Relaxed structures: Ti5Se4

In Ti5Se4, one Ti atom in 15 (12-fold site) was replaced by Ce or Gd. All runs used one cell of 27 atoms, in which the atoms and the lattice relaxed.

Ce substituting for Ti (12-fold site) in Ti5Se4 (I4/m), 1 in 15, relaxed in PBEsol:
{"group": "I4/m", "cell": {"a": 9.692, "c": 10.22}, "sites": [["Ce", "2a", 0, 0, 0], ["Se", "8h", 0.0593, 0.2931, 0], ["Se", "16i", 0.0585, 0.2698, 0.3317], ["Ti", "4e", 0, 0, 0.3327], ["Ti", "8h", 0.126, 0.8077, 0.5], ["Ti", "16i", 0.1296, 0.8052, 0.1604]]}

Ce substituting for Ti (12-fold site) in Ti5Se4 (I4/m), 1 in 15, relaxed in HSE06:
{"group": "I4/m", "cell": {"a": 9.731, "c": 10.311}, "sites": [["Ce", "2a", 0, 0, 0], ["Se", "8h", 0.0591, 0.2915, 0], ["Se", "16i", 0.0589, 0.2686, 0.3316], ["Ti", "4e", 0, 0, 0.3309], ["Ti", "8h", 0.1273, 0.808, 0.5], ["Ti", "16i", 0.1307, 0.8041, 0.1595]]}

Gd substituting for Ti (12-fold site) in Ti5Se4 (I4/m), 1 in 15, spin-polarized, relaxed in PBEsol:
{"group": "I4/m", "cell": {"a": 9.731, "c": 10.249}, "sites": [["Gd", "2a", 0, 0, 0], ["Se", "8h", 0.0598, 0.2845, 0], ["Se", "16i", 0.0568, 0.27, 0.3328], ["Ti", "4e", 0, 0, 0.3329], ["Ti", "8h", 0.1273, 0.8077, 0.5], ["Ti", "16i", 0.1318, 0.8012, 0.1672]]}

Gd substituting for Ti (12-fold site) in Ti5Se4 (I4/m), 1 in 15, spin-polarized, relaxed in HSE06 (doubtful):
{"group": "I4/m", "cell": {"a": 9.94, "c": 11.113}, "sites": [["Gd", "2a", 0, 0, 0], ["Se", "8h", 0.0788, 0.2734, 0], ["Se", "16i", 0.0612, 0.2625, 0.3327], ["Ti", "4e", 0, 0, 0.3296], ["Ti", "8h", 0.1111, 0.8207, 0.5], ["Ti", "16i", 0.1254, 0.7982, 0.1741]]}

Gd substituting for Ti (12-fold site) in Ti5Se4 (I4/m), 1 in 15, spin-polarized, relaxed in HISS (doubtful):
{"group": "I4/m", "cell": {"a": 10.161, "c": 11.435}, "sites": [["Gd", "2a", 0, 0, 0], ["Se", "8h", 0.0878, 0.2654, 0], ["Se", "16i", 0.0722, 0.2543, 0.3342], ["Ti", "4e", 0, 0, 0.3322], ["Ti", "8h", 0.1037, 0.8153, 0.5], ["Ti", "16i", 0.1104, 0.7952, 0.1717]]}
